Relaxed structures: In8Te2Se5S

In a sheet of In8Te2Se5S, every In atom was replaced by Al or Ga. Each began in the structure of In8Te2Se5S, and the atoms and the in-plane lattice relaxed within its symmetry.

A sheet of In8Te2Se5S, relaxed in PBEsol (GPAW):
16
Lattice="0 4.0437 0 -13.9524 0 0 0 0 18.7095" pbc="T T F"
Te -13.921 0 6.526
Se -6.955 0 6.652
Se -10.378 2.022 6.714
Se -3.527 2.022 6.681
In -4.662 0 7.946
In -8.056 2.022 7.948
In -11.515 0 7.988
In -1.235 2.022 7.989
In -4.697 0 10.711
In -8.031 2.022 10.714
In -1.255 2.022 10.747
In -11.5 0 10.756
S -6.957 0 11.83
Se -10.325 2.022 12.005
Se -3.586 2.022 12.002
Te -13.925 0 12.205

A sheet of Al8Te2Se5S, relaxed in PBEsol (GPAW):
16
Lattice="0 3.7946 0 -13.0773 0 0 0 0 18.2242" pbc="T T F"
Te -13.045 0 6.486
Se -6.518 0 6.6
Se -3.33 1.897 6.62
Se -9.706 1.897 6.657
Al -10.751 0 7.827
Al -4.378 0 7.784
Al -7.538 1.897 7.788
Al -1.2 1.897 7.827
Al -10.734 0 10.401
Al -4.426 0 10.364
Al -7.503 1.897 10.365
Al -1.221 1.897 10.393
S -6.521 0 11.365
Se -9.649 1.897 11.549
Se -3.393 1.897 11.551
Te -13.051 0 11.733

A sheet of Ga8Te2Se5S, relaxed in PBEsol (GPAW):
16
Lattice="0 3.8172 0 -13.1682 0 0 0 0 18.0696" pbc="T T F"
Te -13.142 0 6.481
Se -6.561 0 6.583
Se -9.783 1.909 6.644
Se -3.338 1.909 6.612
Ga -10.853 0 7.815
Ga -4.404 0 7.776
Ga -7.597 1.909 7.774
Ga -1.182 1.909 7.817
Ga -4.445 0 10.219
Ga -7.569 1.909 10.216
Ga -10.837 0 10.258
Ga -1.202 1.909 10.251
S -6.564 0 11.245
Se -9.73 1.909 11.406
Se -3.397 1.909 11.407
Te -13.146 0 11.584
